Computed properties of MgMnNi4Au2N2 (I4/mmm)

MgMnNi4Au2N2 was built from MgNi2AuN (P4/mmm) by replacing 50% of the Mg by Mn in an ordered pattern.

How was it computed?
We optimised the atoms and lattice with plane-wave r2SCAN in our DFT code, keeping the symmetry. For comparison we relaxed it with the hybrid HSE06 (our DFT code) and PBEsol (our DFT code).

Computing times, on virtual CPUs of a shared AMD EPYC server
Method | k-points | One run
r2SCAN (our DFT code) | 7×7×7 | 92 s on 1 CPU
r2SCAN (VASP) | 7×7×7 | not given
PBEsol (our DFT code) | 7×7×7 | 74 s on 1 CPU
r2SCAN+SOC (VASP) | 7×7×7 | not given
r2SCAN+rVV10 (our DFT code) | 7×7×7 | 70 s on 2 CPUs
HSE06 (our DFT code) | 7×7×7 | 48 s on 16 CPUs
HSE12s (our DFT code) | 7×7×7 | 50 s on 16 CPUs
PBEsol+DMFT (w2dynamics) | 10×10×10 | not given
One run is the wall time to compute the 10-atom cell from scratch, at fixed geometry with those k-points, plus any analysis of its bands, orbitals and charges, which differs between methods. DMFT's k-points and times are for primitive cells, which can have fewer atoms, and one run covers its bands and all the iterations of its loop.

r2SCAN tends to overstate a metal's moments. The formation energy's elemental references include antiferromagnetic fcc Mn. HSE06 tends to make a metal's bands too wide and its moments too large, so a GGA is often nearer to measurement. Bulk MgMnNi4Au2N2 was computed with parallel spins. At its relaxed geometry under PBEsol, the lower of two antiparallel starts ends about 50 meV per magnetic atom lower, so the moment, gap and stability given are not the ground state's.

Where are the atoms?
The crystal is tetragonal, I4/mmm (No. 139), with a = 5.408 Å, c = 8.034 Å. Its sites are N 4e (0, 0, 0.238); Mn 2a (0, 0, 0); Mg 2b (0, 0, 1/2); Ni 8f (1/4, 1/4, 1/4); Au 4c (0, 1/2, 0).

What does the calculation predict?
Formation energy (eV/atom): r2SCAN gives −0.282, PBEsol gives −0.254
Spin moment per atom (μB): r2SCAN gives 0.37, HSE06 gives 0.56, PBEsol gives 0.35
Volume per atom (Å³): r2SCAN gives 11.75, PBEsol gives 11.49
Bulk modulus (GPa): PBEsol gives 195

It has no band gap in r2SCAN, and the states at the Fermi level are mainly Ni d. It has none in HSE06 or HSE12s either. Dynamical mean-field theory (PBEsol+DMFT in w2dynamics; U = 6.8 eV and J = 0.76 eV on Mn d; U = 8.9 eV and J = 0.93 eV on Ni d; a static U of 6 eV on N p) describes the paramagnet at 600 K. Such results depend on U and J, and some true Mott insulators stay metals. The paramagnet is a metal whose carriers scatter off the localised d electrons of Mn, so no mass enhancement is given. It has unscreened d moments of up to 3.4 μB.

What is known of its stability?
At 0 K, r2SCAN finds no imaginary vibration at the zone centre. Its r2SCAN energy of mixing from MgNi2AuN and MnNi2AuN in the P4/mmm structure is −28 meV/atom.